Relaxed structures: Fe2AgAl3

In Fe2AgAl3, every Al atom was replaced by Mg, Ga or In. Each began in the structure of Fe2AgAl3, and the atoms and the lattice relaxed within its symmetry.

Fe2AgAl3 (P4/mmm), spin-polarized, relaxed in optPBE-vdW (VASP):
{"group": "P4/mmm", "cell": {"a": 2.892, "c": 9.693}, "sites": [["Ag", "1a", 0, 0, 0], ["Al", "1d", 0.5, 0.5, 0.5], ["Al", "2h", 0.5, 0.5, 0.2105], ["Fe", "2g", 0, 0, 0.3497]]}

Fe2AgAl3 (P4/mmm), spin-polarized, relaxed in HSE06 (our DFT code):
{"group": "P4/mmm", "cell": {"a": 2.905, "c": 9.395}, "sites": [["Ag", "1a", 0, 0, 0], ["Al", "1d", 0.5, 0.5, 0.5], ["Al", "2h", 0.5, 0.5, 0.2099], ["Fe", "2g", 0, 0, 0.3414]]}

Fe2AgAl3 (P4/mmm), spin-polarized, relaxed in HSE03 (our DFT code):
{"group": "P4/mmm", "cell": {"a": 2.906, "c": 9.396}, "sites": [["Ag", "1a", 0, 0, 0], ["Al", "1d", 0.5, 0.5, 0.5], ["Al", "2h", 0.5, 0.5, 0.2098], ["Fe", "2g", 0, 0, 0.3416]]}

Fe2AgMg3 (P4/mmm), spin-polarized, unstable to distortion according to a learned potential, relaxed in optPBE-vdW (VASP):
{"group": "P4/mmm", "cell": {"a": 2.88, "c": 11.765}, "sites": [["Ag", "1a", 0, 0, 0], ["Fe", "2g", 0, 0, 0.3405], ["Mg", "1d", 0.5, 0.5, 0.5], ["Mg", "2h", 0.5, 0.5, 0.182]]}

Fe2AgMg3 (P4/mmm), spin-polarized, unstable to distortion according to a learned potential, relaxed in HSE06 (our DFT code) (doubtful):
{"group": "P4/mmm", "cell": {"a": 2.887, "c": 12.427}, "sites": [["Ag", "1a", 0, 0, 0], ["Fe", "2g", 0, 0, 0.3354], ["Mg", "1d", 0.5, 0.5, 0.5], ["Mg", "2h", 0.5, 0.5, 0.1712]]}

Fe2AgMg3 (P4/mmm), spin-polarized, unstable to distortion according to a learned potential, relaxed in HSE03 (our DFT code) (doubtful):
{"group": "P4/mmm", "cell": {"a": 2.889, "c": 12.428}, "sites": [["Ag", "1a", 0, 0, 0], ["Fe", "2g", 0, 0, 0.3352], ["Mg", "1d", 0.5, 0.5, 0.5], ["Mg", "2h", 0.5, 0.5, 0.1712]]}

Fe2AgGa3 (P4/mmm), spin-polarized, relaxed in optPBE-vdW (VASP):
{"group": "P4/mmm", "cell": {"a": 2.885, "c": 10.071}, "sites": [["Ag", "1a", 0, 0, 0], ["Fe", "2g", 0, 0, 0.3526], ["Ga", "1d", 0.5, 0.5, 0.5], ["Ga", "2h", 0.5, 0.5, 0.2115]]}

Fe2AgGa3 (P4/mmm), spin-polarized, relaxed in HSE06 (our DFT code) (doubtful):
{"group": "P4/mmm", "cell": {"a": 3.119, "c": 9.234}, "sites": [["Ag", "1a", 0, 0, 0], ["Fe", "2g", 0, 0, 0.3568], ["Ga", "1d", 0.5, 0.5, 0.5], ["Ga", "2h", 0.5, 0.5, 0.1961]]}

Fe2AgGa3 (P4/mmm), spin-polarized, relaxed in HSE03 (our DFT code) (doubtful):
{"group": "P4/mmm", "cell": {"a": 3.125, "c": 9.243}, "sites": [["Ag", "1a", 0, 0, 0], ["Fe", "2g", 0, 0, 0.3572], ["Ga", "1d", 0.5, 0.5, 0.5], ["Ga", "2h", 0.5, 0.5, 0.196]]}

Fe2AgIn3 (P4/mmm), spin-polarized, unstable to distortion according to a learned potential, relaxed in optPBE-vdW (VASP):
{"group": "P4/mmm", "cell": {"a": 3.168, "c": 10.8}, "sites": [["Ag", "1a", 0, 0, 0], ["Fe", "2g", 0, 0, 0.3536], ["In", "1d", 0.5, 0.5, 0.5], ["In", "2h", 0.5, 0.5, 0.194]]}

Fe2AgIn3 (P4/mmm), spin-polarized, unstable to distortion according to a learned potential, relaxed in HSE06 (our DFT code) (doubtful):
{"group": "P4/mmm", "cell": {"a": 3.372, "c": 9.922}, "sites": [["Ag", "1a", 0, 0, 0], ["Fe", "2g", 0, 0, 0.3589], ["In", "1d", 0.5, 0.5, 0.5], ["In", "2h", 0.5, 0.5, 0.1833]]}

Fe2AgGa3 (P4/mmm), held on the lattice of Fe2AgAl3, spin-polarized, relaxed in PBEsol (our DFT code):
{"group": "P4/mmm", "cell": {"a": 2.859, "c": 9.493}, "sites": [["Ag", "1a", 0, 0, 0], ["Fe", "2g", 0, 0, 0.3497], ["Ga", "1d", 0.5, 0.5, 0.5], ["Ga", "2h", 0.5, 0.5, 0.2057]]}

Fe2AgGa3 (P4/mmm), held on the lattice of Fe2AgAl3, spin-polarized, relaxed in optPBE-vdW (VASP):
{"group": "P4/mmm", "cell": {"a": 2.893, "c": 9.674}, "sites": [["Ag", "1a", 0, 0, 0], ["Fe", "2g", 0, 0, 0.3504], ["Ga", "1d", 0.5, 0.5, 0.5], ["Ga", "2h", 0.5, 0.5, 0.2074]]}

Fe2AgGa3 (P4/mmm), held on the lattice of Fe2AgAl3, spin-polarized, relaxed in HSE06 (our DFT code) (doubtful):
{"group": "P4/mmm", "cell": {"a": 2.905, "c": 9.398}, "sites": [["Ag", "1a", 0, 0, 0], ["Fe", "2g", 0, 0, 0.3561], ["Ga", "1d", 0.5, 0.5, 0.5], ["Ga", "2h", 0.5, 0.5, 0.1992]]}

Fe2AgGa3 (P4/mmm), held on the lattice of Fe2AgAl3, spin-polarized, relaxed in HSE03 (our DFT code) (doubtful):
{"group": "P4/mmm", "cell": {"a": 2.906, "c": 9.399}, "sites": [["Ag", "1a", 0, 0, 0], ["Fe", "2g", 0, 0, 0.3562], ["Ga", "1d", 0.5, 0.5, 0.5], ["Ga", "2h", 0.5, 0.5, 0.1991]]}
